Relaxed structures: Si

In pure Si, one Si atom in 32 was replaced by Al, Ga or As. All runs used one cell of 32 atoms, in which the atoms and the lattice relaxed.

Al substituting for Si in Si (Ia-3), 1 in 32, relaxed in r2SCAN (VASP):
{"group": "R3", "cell": {"a": 9.437, "c": 22.879}, "sites": [["Al", "3a", 0, 0, 0.826], ["Si", "3a", 0, 0, 0.068], ["Si", "3a", 0, 0, 0.172], ["Si", "3a", 0, 0, 0.3241], ["Si", "3a", 0, 0, 0.4263], ["Si", "3a", 0, 0, 0.5751], ["Si", "3a", 0, 0, 0.677], ["Si", "3a", 0, 0, 0.9352], ["Si", "9b", 0.0265, 0.7624, 0.1901], ["Si", "9b", 0.0328, 0.7672, 0.9412], ["Si", "9b", 0.0343, 0.7678, 0.6919], ["Si", "9b", 0.0384, 0.7699, 0.4418], ["Si", "9b", 0.0897, 0.396, 0.4764], ["Si", "9b", 0.0975, 0.4017, 0.7247], ["Si", "9b", 0.1001, 0.4017, 0.9744], ["Si", "9b", 0.1064, 0.3995, 0.2249]]}

Al substituting for Si in Si (Ia-3), 1 in 32, relaxed in PBE (GPAW):
{"group": "R3", "cell": {"a": 9.472, "c": 22.938}, "sites": [["Al", "3a", 0, 0, 0.8283], ["Si", "3a", 0, 0, 0.0651], ["Si", "3a", 0, 0, 0.1706], ["Si", "3a", 0, 0, 0.324], ["Si", "3a", 0, 0, 0.4269], ["Si", "3a", 0, 0, 0.5745], ["Si", "3a", 0, 0, 0.6771], ["Si", "3a", 0, 0, 0.9395], ["Si", "9b", 0.0238, 0.7614, 0.1892], ["Si", "9b", 0.0329, 0.7672, 0.6916], ["Si", "9b", 0.033, 0.7669, 0.9409], ["Si", "9b", 0.0399, 0.7708, 0.4416], ["Si", "9b", 0.0888, 0.3976, 0.4771], ["Si", "9b", 0.0969, 0.4012, 0.7249], ["Si", "9b", 0.0994, 0.4027, 0.9746], ["Si", "9b", 0.1077, 0.3989, 0.2248]]}

Ga substituting for Si in Si (Ia-3), 1 in 32, relaxed in r2SCAN (VASP):
{"group": "R3", "cell": {"a": 9.423, "c": 22.892}, "sites": [["Ga", "3a", 0, 0, 0.3245], ["Si", "3a", 0, 0, 0.0749], ["Si", "3a", 0, 0, 0.1769], ["Si", "3a", 0, 0, 0.4315], ["Si", "3a", 0, 0, 0.5699], ["Si", "3a", 0, 0, 0.6731], ["Si", "3a", 0, 0, 0.8241], ["Si", "3a", 0, 0, 0.9262], ["Si", "9b", 0.0281, 0.7634, 0.6906], ["Si", "9b", 0.0322, 0.7669, 0.4414], ["Si", "9b", 0.0337, 0.7674, 0.1919], ["Si", "9b", 0.0366, 0.769, 0.9417], ["Si", "9b", 0.0935, 0.3981, 0.9761], ["Si", "9b", 0.0979, 0.4013, 0.225], ["Si", "9b", 0.0999, 0.4012, 0.4746], ["Si", "9b", 0.1043, 0.3999, 0.7249]]}

Ga substituting for Si in Si (Ia-3), 1 in 32, relaxed in PBE (GPAW):
{"group": "R3", "cell": {"a": 9.467, "c": 22.956}, "sites": [["Ga", "3a", 0, 0, 0.8267], ["Si", "3a", 0, 0, 0.0662], ["Si", "3a", 0, 0, 0.1712], ["Si", "3a", 0, 0, 0.3241], ["Si", "3a", 0, 0, 0.4269], ["Si", "3a", 0, 0, 0.5743], ["Si", "3a", 0, 0, 0.6768], ["Si", "3a", 0, 0, 0.9373], ["Si", "9b", 0.0246, 0.7619, 0.1896], ["Si", "9b", 0.0323, 0.7669, 0.6916], ["Si", "9b", 0.0327, 0.7668, 0.9412], ["Si", "9b", 0.0384, 0.7701, 0.4416], ["Si", "9b", 0.0904, 0.3977, 0.4769], ["Si", "9b", 0.0974, 0.4009, 0.725], ["Si", "9b", 0.0993, 0.4024, 0.9747], ["Si", "9b", 0.1065, 0.399, 0.2249]]}

As substituting for Si in Si (Ia-3), 1 in 32, relaxed in r2SCAN (VASP):
{"group": "R3", "cell": {"a": 9.399, "c": 23.01}, "sites": [["As", "3a", 0, 0, 0.8233], ["Si", "3a", 0, 0, 0.074], ["Si", "3a", 0, 0, 0.1752], ["Si", "3a", 0, 0, 0.3251], ["Si", "3a", 0, 0, 0.4262], ["Si", "3a", 0, 0, 0.5743], ["Si", "3a", 0, 0, 0.675], ["Si", "3a", 0, 0, 0.9267], ["Si", "9b", 0.0297, 0.7642, 0.4412], ["Si", "9b", 0.0308, 0.7659, 0.1913], ["Si", "9b", 0.0314, 0.7662, 0.6913], ["Si", "9b", 0.0323, 0.7653, 0.9415], ["Si", "9b", 0.0927, 0.3916, 0.4749], ["Si", "9b", 0.0998, 0.4018, 0.9755], ["Si", "9b", 0.1001, 0.4014, 0.7247], ["Si", "9b", 0.1004, 0.4004, 0.2262]]}

As substituting for Si in Si (Ia-3), 1 in 32, relaxed in PBE (GPAW):
{"group": "R3", "cell": {"a": 9.433, "c": 23.107}, "sites": [["As", "3a", 0, 0, 0.823], ["Si", "3a", 0, 0, 0.0736], ["Si", "3a", 0, 0, 0.1753], ["Si", "3a", 0, 0, 0.3251], ["Si", "3a", 0, 0, 0.4267], ["Si", "3a", 0, 0, 0.5739], ["Si", "3a", 0, 0, 0.6751], ["Si", "3a", 0, 0, 0.9273], ["Si", "9b", 0.0284, 0.7636, 0.4411], ["Si", "9b", 0.0296, 0.7654, 0.1912], ["Si", "9b", 0.03, 0.7654, 0.6911], ["Si", "9b", 0.0316, 0.7649, 0.9415], ["Si", "9b", 0.0917, 0.3913, 0.475], ["Si", "9b", 0.0992, 0.4024, 0.9756], ["Si", "9b", 0.0997, 0.4018, 0.7247], ["Si", "9b", 0.1001, 0.4008, 0.2264]]}
